Relaxed structures: ZrTa3Si4

In ZrTa3Si4, every Zr atom was replaced by Nb or Hf. Each began in the structure of ZrTa3Si4, and the atoms and the lattice relaxed within its symmetry.

ZrTa3Si4 (Pmm2), unstable to distortion according to a learned potential, relaxed in PBE (VASP):
{"group": "Pmm2", "cell": {"a": 3.446, "b": 7.883, "c": 4.893}, "sites": [["Si", "2g", 0, 0.2499, 0.5955], ["Si", "2h", 0.5, 0.2425, 0.112], ["Ta", "1a", 0, 0, 0.9932], ["Ta", "1c", 0.5, 0, 0.4994], ["Ta", "1d", 0.5, 0.5, 0.4977], ["Zr", "1b", 0, 0.5, 0.0007]]}

HfTa3Si4 (Pmm2), unstable to distortion according to a learned potential, relaxed in PBE (VASP):
{"group": "Pmm2", "cell": {"a": 3.406, "b": 7.917, "c": 4.894}, "sites": [["Hf", "1b", 0, 0.5, 0.9964], ["Si", "2g", 0, 0.2503, 0.6023], ["Si", "2h", 0.5, 0.2437, 0.1131], ["Ta", "1a", 0, 0, 0.9908], ["Ta", "1c", 0.5, 0, 0.4954], ["Ta", "1d", 0.5, 0.5, 0.4926]]}
